Relaxed structures: K2CoNiF6

In K2CoNiF6, every Ni atom was replaced by Pd or Pt. Each began in the structure of K2CoNiF6, and the atoms and the lattice relaxed within its symmetry.

K2CoNiF6 (P4/mmm), relaxed in PBEsol (Quantum ESPRESSO) (doubtful):
{"group": "P4/mmm", "cell": {"a": 3.914, "c": 7.988}, "sites": [["Co", "1c", 0.5, 0.5, 0], ["F", "2e", 0, 0.5, 0.5], ["F", "2f", 0, 0.5, 0], ["F", "2h", 0.5, 0.5, 0.2403], ["K", "2g", 0, 0, 0.2517], ["Ni", "1d", 0.5, 0.5, 0.5]]}

K2CoPdF6 (P4/mmm), held on the lattice of K2CoNiF6, spin-polarized, relaxed in PBEsol (Quantum ESPRESSO) (doubtful: a missing or small moment may come from starting with too little spin, or none):
{"group": "P4/mmm", "cell": {"a": 3.914, "c": 7.99}, "sites": [["Co", "1c", 0.5, 0.5, 0], ["F", "2e", 0, 0.5, 0.5], ["F", "2f", 0, 0.5, 0], ["F", "2h", 0.5, 0.5, 0.235], ["K", "2g", 0, 0, 0.2457], ["Pd", "1d", 0.5, 0.5, 0.5]]}
